Crystal record: Cu4Ag3Sn3 (P3m1)

Cu4Ag3Sn3 was modelled from Au4In3Sn3 (P3m1) by replacing Au by Cu, then replacing In by Ag.

How was it computed?
Structure relaxed by r2SCAN in the program VASP. Relaxed separately: PBEsol (VASP) and the machine-learned potential MACE-MPA-0.

Computing times, on virtual CPUs of a shared Intel Xeon server
Method | k-points | One run
r2SCAN (VASP) | 9×9×3 | 3.6 min on 8 CPUs
PBEsol (VASP) | 9×9×3 | 2.6 min on 2 CPUs
LAK (VASP) | 9×9×3 | 11 min on 4 CPUs
OFR2 (VASP) | 9×9×3 | 3.7 min on 4 CPUs
MACE-MPA-0 | n/a | under 1 s on 1 CPU
One run is the wall time to compute the 10-atom cell from scratch, at fixed geometry with those k-points, plus any analysis of its bands, orbitals and charges, which differs between methods.

Optical values are for the mean permittivity over polarisations, from direct transitions, broadened by 0.1 eV or more, and lack excitons, local fields and phonons. They have a k-mesh of their own (12×12×4), which can leave them a few per cent off. Free electrons have Gaussian fillings of 0.2 eV here, and an assumed damping of 0.1 eV. In tests on known metals, the reflectance of orange or red light was typically 5 points off, but up to 30 in coloured ones such as copper and gold. In tests on known crystals, the index and extinction at 193 nm were typically 0.1 off, and at times 0.6.

Where are the atoms?
{"space_group": "P3m1 (No. 156)", "abc_angstrom": [4.191, 4.191, 12.309], "angles": [90, 90, 120], "sites": [["Ag", "1a", 0, 0, 0.4271], ["Ag", "1a", 0, 0, 0.7916], ["Ag", "1b", 0.3333, 0.6667, 0.9193], ["Sn", "1b", 0.3333, 0.6667, 0.296], ["Sn", "1c", 0.6667, 0.3333, 0.0957], ["Sn", "1c", 0.6667, 0.3333, 0.6093], ["Cu", "1a", 0, 0, 0.0054], ["Cu", "1a", 0, 0, 0.2051], ["Cu", "1b", 0.3333, 0.6667, 0.5127], ["Cu", "1b", 0.3333, 0.6667, 0.7073]]}

What does the calculation predict?
Property | r2SCAN | PBEsol | MACE-MPA-0
Formation energy (eV/atom) | 0.160 | 0.120 | 0.112
Volume per atom (Å³) | 18.73 | 18.28 | 19.44
Reflectance at 589 nm (%) | 82.4 | 82.3 | n/a
Refractive index at 589 nm | 1.15 | 1.08 | n/a
Extinction coefficient at 193 nm | 1.71 | 1.69 | n/a
Bulk modulus (GPa) | n/a | n/a | 67

It has no band gap in r2SCAN.

What is known of its stability?
At 0 K, MACE-MPA-0 finds no imaginary vibration in a supercell of 40 atoms. In r2SCAN it is unstable against its elements.